Sc4AlRu3 (Im-3m)

Sc4AlRu3 was modelled from ScRu (Pm-3m) by replacing 25% of the Ru by Al in an ordered pattern.

Method
The DFT code relaxed the cell in PBEsol, with the DFT code's soft PAW datasets, plane waves to 420 eV, Gaussian smearing of 0.1 eV. A copy was also relaxed with the machine-learned potential PET-OMat-S and r2SCAN.

Computing times, on virtual CPUs of a shared Intel Xeon (Granite Rapids) server
Method | k-points | One run
PBEsol | 8×8×8 | 33 s on 1 CPU
r2SCAN | 8×8×8 | 35 s on 1 CPU
PET-OMat-S | n/a | under 1 s on 1 CPU
One run is the wall time to compute the 8-atom cell from scratch, at fixed geometry with those k-points, plus any analysis of its bands, orbitals and charges, which differs between methods.

The density of states is a broadened average over interpolated bands, and can be 20% or more from the value at the Fermi level itself.

Structure
The crystal is cubic (Im-3m). Its primitive cell in JSON:
{"lattice_angstrom": [[4.5377, 3.2086, 0.0], [0.0, -3.2086, -4.5377], [-4.5377, 3.2086, 0.0]], "species": ["Sc", "Sc", "Sc", "Sc", "Al", "Ru", "Ru", "Ru"], "fractional": [[0.5, 0.0, 0.0], [0.5, 0.5, 0.5], [0.0, 0.0, 0.5], [0.0, 0.5, 0.0], [0.0, 0.0, 0.0], [0.0, 0.5, 0.5], [0.5, 0.0, 0.5], [0.5, 0.5, 0.0]]}

Properties
Property | Method and value
Formation energy (eV/atom) | PBEsol gives −0.502, PET-OMat-S gives −0.525, r2SCAN gives −0.582
Volume per atom (Å³) | PBEsol gives 16.52, PET-OMat-S gives 17.13, r2SCAN gives 16.95
Bulk modulus (GPa) | PBEsol gives 137, PET-OMat-S gives 122, r2SCAN gives 134
Density of states within 0.4 eV of E_F (states/eV per atom) | PBEsol gives 0.64, r2SCAN gives 0.59
Shear modulus (GPa) | PBEsol gives 61, PET-OMat-S gives 58, r2SCAN gives 61
Debye temperature from elasticity (K) | PBEsol gives 403, PET-OMat-S gives 395, r2SCAN gives 405

It has no band gap in PBEsol.

Stability
At 0 K, PBEsol finds no imaginary vibration at the zone centre. Its PBEsol energy of mixing from ScRu and ScAl in the Pm-3m structure is −14 meV/atom.